Tetragonal Eu3Ti2O7 from first principles

The starting structure is Materials Project mp-1212973.

Method
VASP relaxed the atoms and the lattice in PBE+U, with PBE PAW potentials (O, Ti_pv, Eu), a 520 eV cutoff, Gaussian smearing of 0.05 eV, U = 6 eV on Eu f and 6×6×6 k-points along the computed cell's own vectors. The spins are collinear and spin–orbit coupling is left out, so no moment has an orbital part. An atom's moment is the part within a sphere round it, so the atoms' moments needn't add up to the cell's. In a test, a search of spin orders like the one below ended with antiparallel spins for three in four known antiferromagnets, and with parallel ones for seven in eight ferromagnets.

Computing times, on virtual CPUs of a shared Intel Xeon server
Method | k-points | Work | Runs | Total CPU time
PBE+U (VASP) | 6×6×6 | 1 cell of 12 atoms, relaxed | 7 | 40 h
A total includes any relaxation, mostly from another method's geometry, and further runs for band edges, spin states, other properties or references, whose cells and meshes can differ.

The PBE+U formation energy is against the pure elements, each relaxed by the same method. It includes the fitted corrections of Wang et al. (2021) that the Materials Project uses: −0.687 eV for each O. In a test on known compounds, such values lay typically 0.05 eV per atom from measured enthalpies, and over 0.18 in one case of ten. It doesn't show whether the crystal is stable against other compounds.

Structure
The crystal is tetragonal, I4/mmm (No. 139), with a = 3.940 Å, c = 20.396 Å. These and the sites are of the conventional cell, and the computed one has 12 atoms.

Element | Site | Position | Spin moment in PBE+U (μB)
O | 8g | 0, 1/2, 0.0968 | −0.02
O | 4e | 0, 0, 0.1949 | −0.04
O | 2a | 0, 0, 0 | −0.02
Ti | 4e | 0, 0, 0.0982 | 0.07
Eu | 4e | 0, 0, 0.3157 | 6.69
Eu | 2b | 0, 0, 1/2 | 6.70

Results
Net spin moment of the 12-atom cell: PBE+U gives 21.00 μB
Formation energy: PBE+U gives −3.474 eV/atom
Volume: PBE+U gives 13.19 Å³ per atom

In PBE+U the state given has parallel spins, and a gap at the computed k-points. Its spins started with sizes of 0.6 μB on Ti and 7 μB on Eu. The crystal was first relaxed from a start with parallel spins, and two other patterns of signs were then tried at that geometry. The first state is the one given. The nearest other had antiparallel spins that cancel, and lay 1 meV per atom of Eu above it. So small a difference leaves the true order open. The relaxation kept the symmetry of the atoms and their starting spins. Any distortions of under 0.02 Å were then averaged out.